Trigonal NaTlAsCl from first principles

NaTlAsCl was built from NaInAsCl (R3m; itself made from NaInS2 by substitution) by replacing In by Tl.

We optimised the atoms and lattice with plane-wave PBE+D3(BJ) in GPAW, keeping the symmetry. We then ran the hybrid HSE06 (VASP) and r2SCAN (VASP) on the result. For comparison we relaxed it with the machine-learned potential PET-OMat-S+D3(BJ).

Computing times, on virtual CPUs of a shared server
Method | k-points | One run
PBE+D3(BJ) (GPAW) | 8×8×8 | 99 s on 2 CPUs
r2SCAN (VASP) | 8×8×8 | not given
HSE06 (VASP) | 4×4×4 | not given
PET-OMat-S+D3(BJ) | n/a | under 1 s on 1 CPU
One run is the wall time to compute the 4-atom cell from scratch, at fixed geometry with those k-points, plus any analysis of its bands, orbitals and charges, which differs between methods.

A machine-learned potential finds that this structure, once disturbed, distorts and gains at least 32 meV per atom. Spin-orbit coupling is left out of the properties listed below, though the crystal holds Tl.

The crystal is trigonal (R3m). Its primitive cell in POSCAR format:
NaTlAsCl
1.0
4.376 0 0
-2.188 -3.7897 0
0 2.5265 -6.5683
Na Cl As Tl
1 1 1 1
Direct
0.4819 0.9638 0.4457
0.7729 0.5458 0.3187
0.2679 0.5359 0.8038
0.9773 0.9545 0.9318

Na has 3 Cl at 2.66 Å; Tl has 3 As at 2.66 Å.

Band gap (eV): PBE+D3(BJ) gives 0.33, HSE06 gives 0.83, r2SCAN gives 0.54
Formation energy (eV/atom): PBE+D3(BJ) gives −0.671, PET-OMat-S+D3(BJ) gives −0.714
Volume per atom (Å³): PBE+D3(BJ) gives 27.23, PET-OMat-S+D3(BJ) gives 27.41
Harmonic-mean electron mass (m_e): PBE+D3(BJ) gives 0.042

In PBE+D3(BJ) the gap is direct; the valence edge is mainly As p; the conduction edge is mainly Tl s, As p and As s.

At 0 K, PET-OMat-S+D3(BJ) finds almost no stiffness against one strain.